Relaxed structures: WO3

In WO3, a fraction x of the W atoms was replaced by Mo. Every composition used one cell of 8 atoms with 2 of these sites, and the atoms and the lattice relaxed.

MoWO6 (P4mm), relaxed in PBEsol (VASP):
{"group": "P4mm", "cell": {"a": 5.304, "c": 3.963}, "sites": [["Mo", "1b", 0.5, 0.5, 0.9267], ["O", "1a", 0, 0, 0.5122], ["O", "1b", 0.5, 0.5, 0.4935], ["O", "4d", 0.2509, 0.2509, 0.0003], ["W", "1a", 0, 0, 0.0663]]}

MoO3 (P4/nmm), unstable to distortion according to a learned potential, relaxed in PBEsol (VASP):
{"group": "P4/nmm", "origin": 2, "cell": {"a": 5.266, "c": 4.039}, "sites": [["Mo", "2c", 0.25, 0.25, 0.0808], ["O", "2c", 0.25, 0.25, 0.5049], ["O", "4d", 0, 0, 0]]}

MoO3 (P4/nmm), unstable to distortion according to a learned potential, relaxed in LDA (SIESTA):
{"group": "P4/nmm", "origin": 2, "cell": {"a": 5.262, "c": 3.934}, "sites": [["Mo", "2c", 0.25, 0.25, 0.0756], ["O", "2c", 0.25, 0.25, 0.5156], ["O", "4d", 0, 0, 0]]}
